Relaxed structures: BaSrSi4

Films of BaSrSi4 with (110) faces were cut to different thicknesses. Each has the bulk's composition, and bare surfaces. Indices refer to the conventional cell of the ordered crystal (C2221). On the cubic axes of the simpler crystal in which Ba and Sr aren't told apart, (110) is of the type {100}. The in-plane lattice was held at the bulk's, and all atoms relaxed.

The (110) surface of BaSrSi4 (C2221), 6.7 Å film, relaxed in r2SCAN:
12
Lattice="6.6434 0 0 0 6.6368 0 0 0 18.6149" pbc="T T F"
Si 1.188 1.123 6.551
Sr 2.488 4.039 6.825
Si 6.268 2.714 7.287
Si 2.849 0.554 8.098
Ba 5.778 5.847 8.276
Si 4.489 2.314 8.767
Si 2.296 5.633 9.848
Ba 1.007 2.529 10.339
Si 3.936 3.873 10.517
Si 0.517 6.033 11.327
Sr 4.297 0.72 11.79
Si 5.597 4.441 12.064

The (110) surface of BaSrSi4 (C2221), 6.7 Å film, relaxed in PBE:
12
Lattice="6.6584 0 0 0 6.6444 0 0 0 18.6149" pbc="T T F"
Si 1.182 1.123 6.533
Sr 2.505 4.024 6.846
Si 6.28 2.733 7.275
Si 2.864 0.561 8.08
Ba 5.792 5.855 8.279
Si 4.509 2.315 8.783
Si 2.291 5.637 9.832
Ba 1.008 2.533 10.336
Si 3.936 3.883 10.535
Si 0.52 6.056 11.34
Sr 4.296 0.702 11.769
Si 5.618 4.445 12.082

The (110) surface of BaSrSi4 (C2221), 13.3 Å film, relaxed in r2SCAN:
24
Lattice="6.6434 0 0 0 6.6368 0 0 0 25.2726" pbc="T T F"
Si 1.303 1.664 6.717
Sr 3.055 4.105 6.895
Si 5.944 2.699 7.037
Si 2.853 0.459 8.135
Ba 6.079 5.957 8.324
Si 4.511 2.068 8.902
Si 2.335 5.474 9.864
Ba 0.935 2.475 10.155
Si 3.972 3.804 10.458
Si 0.633 5.996 11.512
Sr 4.257 0.745 11.825
Si 5.577 4.375 12.145
Si 1.265 1.057 13.127
Sr 2.584 4.063 13.448
Si 6.209 2.677 13.761
Si 2.87 0.485 14.814
Ba 5.906 5.794 15.117
Si 4.507 2.155 15.408
Si 2.331 5.386 16.371
Ba 0.763 2.639 16.949
Si 3.989 3.778 17.137
Si 0.898 6.017 18.235
Sr 3.787 0.786 18.377
Si 5.539 4.982 18.556

The (110) surface of BaSrSi4 (C2221), 13.3 Å film, relaxed in PBE:
24
Lattice="6.6584 0 0 0 6.6444 0 0 0 25.2726" pbc="T T F"
Si 1.282 1.604 6.645
Sr 3.027 4.062 6.906
Si 5.979 2.753 7.049
Si 2.854 0.466 8.105
Ba 6.076 5.967 8.298
Si 4.541 2.074 8.907
Si 2.355 5.508 9.873
Ba 0.946 2.476 10.139
Si 3.956 3.797 10.477
Si 0.623 6.007 11.505
Sr 4.28 0.767 11.832
Si 5.586 4.386 12.152
Si 1.271 1.063 13.121
Sr 2.577 4.089 13.441
Si 6.234 2.684 13.768
Si 2.901 0.475 14.795
Ba 5.911 5.798 15.134
Si 4.502 2.186 15.4
Si 2.316 5.396 16.366
Ba 0.781 2.644 16.975
Si 4.002 3.789 17.167
Si 0.878 6.075 18.224
Sr 3.83 0.74 18.367
Si 5.574 4.927 18.628

The (110) surface of BaSrSi4 (C2221), 20.0 Å film, relaxed in r2SCAN:
36
Lattice="6.6434 0 0 0 6.6368 0 0 0 31.9302" pbc="T T F"
Si 1.306 1.687 6.717
Sr 3.054 4.13 6.899
Si 5.952 2.732 7.044
Si 2.856 0.487 8.137
Ba 6.081 5.984 8.324
Si 4.514 2.095 8.904
Si 2.336 5.506 9.872
Ba 0.944 2.495 10.163
Si 3.968 3.831 10.462
Si 0.64 6.02 11.524
Sr 4.265 0.764 11.821
Si 5.584 4.406 12.13
Si 1.27 1.08 13.151
Sr 2.608 4.103 13.46
Si 6.204 2.712 13.735
Si 2.909 0.464 14.804
Ba 5.943 5.763 15.144
Si 4.532 2.154 15.42
Si 2.366 5.473 16.51
Ba 0.955 2.444 16.786
Si 3.989 3.783 17.126
Si 0.694 6.03 18.196
Sr 4.29 0.785 18.47
Si 5.628 4.399 18.779
Si 1.314 1.088 19.8
Sr 2.633 4.082 20.11
Si 6.258 2.702 20.406
Si 2.93 0.512 21.468
Ba 5.954 5.813 21.768
Si 4.562 2.187 22.058
Si 2.384 5.413 23.026
Ba 0.817 2.666 23.606
Si 4.042 3.805 23.794
Si 0.946 6.05 24.887
Sr 3.844 0.812 25.031
Si 5.592 5.005 25.214

The (110) surface of BaSrSi4 (C2221), 20.0 Å film, relaxed in PBE:
36
Lattice="6.6584 0 0 0 6.6444 0 0 0 31.9302" pbc="T T F"
Si 1.271 1.617 6.63
Sr 3.01 4.085 6.895
Si 5.986 2.791 7.05
Si 2.862 0.496 8.086
Ba 6.064 5.992 8.306
Si 4.541 2.108 8.906
Si 2.345 5.527 9.849
Ba 0.959 2.489 10.135
Si 3.949 3.83 10.48
Si 0.634 6.034 11.503
Sr 4.278 0.774 11.806
Si 5.597 4.417 12.125
Si 1.278 1.085 13.135
Sr 2.606 4.118 13.445
Si 6.226 2.717 13.732
Si 2.922 0.464 14.796
Ba 5.951 5.773 15.14
Si 4.544 2.162 15.422
Si 2.369 5.484 16.509
Ba 0.963 2.451 16.791
Si 3.992 3.786 17.134
Si 0.687 6.039 18.198
Sr 4.307 0.795 18.485
Si 5.635 4.407 18.795
Si 1.317 1.095 19.805
Sr 2.635 4.096 20.124
Si 6.279 2.711 20.427
Si 2.965 0.508 21.45
Ba 5.955 5.811 21.795
Si 4.568 2.204 22.081
Si 2.373 5.43 23.024
Ba 0.85 2.67 23.624
Si 4.052 3.819 23.844
Si 0.928 6.113 24.88
Sr 3.904 0.763 25.035
Si 5.643 4.939 25.3
